Relaxed structures: MnFePt2

A uniaxial stress strained MnFePt2 along [010]. Positive strain is tensile. Indices refer to the conventional cell of the ordered crystal (Pmmm). On the tetragonal axes of the simpler crystal in which Mn and Fe aren't told apart, [010] is of the type <001>. The atoms and the rest of the lattice relaxed, so that the only stress is the imposed one.

MnFePt2 (Pmmm), -1.6% uniaxial strain along [010], spin-polarized, relaxed in PBE (Quantum ESPRESSO):
{"group": "Pmmm", "cell": {"a": 2.796, "b": 3.636, "c": 5.582}, "sites": [["Fe", "1c", 0, 0, 0.5], ["Mn", "1a", 0, 0, 0], ["Pt", "2t", 0.5, 0.5, 0.2528]]}

MnFePt2 (Pmmm), -0.8% uniaxial strain along [010], spin-polarized, relaxed in PBE (Quantum ESPRESSO):
{"group": "Pmmm", "cell": {"a": 2.787, "b": 3.665, "c": 5.563}, "sites": [["Fe", "1c", 0, 0, 0.5], ["Mn", "1a", 0, 0, 0], ["Pt", "2t", 0.5, 0.5, 0.2527]]}

MnFePt2 (Pmmm), +0.8% uniaxial strain along [010], spin-polarized, relaxed in PBE (Quantum ESPRESSO):
{"group": "Pmmm", "cell": {"a": 2.769, "b": 3.724, "c": 5.533}, "sites": [["Fe", "1c", 0, 0, 0.5], ["Mn", "1a", 0, 0, 0], ["Pt", "2t", 0.5, 0.5, 0.2525]]}

MnFePt2 (Pmmm), +1.6% uniaxial strain along [010], spin-polarized, relaxed in PBE (Quantum ESPRESSO):
{"group": "Pmmm", "cell": {"a": 2.76, "b": 3.754, "c": 5.518}, "sites": [["Fe", "1c", 0, 0, 0.5], ["Mn", "1a", 0, 0, 0], ["Pt", "2t", 0.5, 0.5, 0.2524]]}

MnFePt2 (Pmmm), +1.6% uniaxial strain along [010], other dimensions held, spin-polarized, relaxed in PBE (Quantum ESPRESSO):
{"group": "Pmmm", "cell": {"a": 2.778, "b": 3.754, "c": 5.548}, "sites": [["Fe", "1c", 0, 0, 0.5], ["Mn", "1a", 0, 0, 0], ["Pt", "2t", 0.5, 0.5, 0.2525]]}
